Relaxed structures: Zn2SSe

In Zn2SSe, one S atom in 8 was replaced by Cl, Br or Te. All runs used one cell of 32 atoms, in which the atoms and the lattice relaxed.

Cl substituting for S in Zn2SSe (P-4m2), 1 in 8, relaxed in PBE:
{"group": "I-42m", "cell": {"a": 11.295, "c": 11.246}, "sites": [["Cl", "2a", 0, 0, 0], ["S", "2b", 0, 0, 0.5], ["S", "4c", 0, 0.5, 0], ["S", "8i", 0.2476, 0.2476, 0.4983], ["Se", "16j", 0.0017, 0.2509, 0.7499], ["Zn", "8i", 0.1234, 0.1234, 0.6177], ["Zn", "8i", 0.1385, 0.1385, 0.1293], ["Zn", "16j", 0.1232, 0.3753, 0.3826]]}

Br substituting for S in Zn2SSe (P-4m2), 1 in 8, relaxed in PBE:
{"group": "I-42m", "cell": {"a": 11.321, "c": 11.279}, "sites": [["Br", "2a", 0, 0, 0], ["S", "2b", 0, 0, 0.5], ["S", "4c", 0, 0.5, 0], ["S", "8i", 0.2467, 0.2467, 0.4985], ["Se", "16j", 0.0016, 0.2519, 0.749], ["Zn", "8i", 0.1228, 0.1228, 0.6179], ["Zn", "8i", 0.1422, 0.1422, 0.1331], ["Zn", "16j", 0.1233, 0.3758, 0.3832]]}

Te substituting for S in Zn2SSe (P-4m2), 1 in 8, relaxed in PBE:
{"group": "I-42m", "cell": {"a": 11.264, "c": 11.269}, "sites": [["S", "2b", 0, 0, 0.5], ["S", "4c", 0, 0.5, 0], ["S", "8i", 0.2463, 0.2463, 0.4999], ["Se", "16j", 0.0003, 0.2532, 0.7471], ["Te", "2a", 0, 0, 0], ["Zn", "8i", 0.123, 0.123, 0.619], ["Zn", "8i", 0.1366, 0.1366, 0.129], ["Zn", "16j", 0.1237, 0.3753, 0.8831]]}
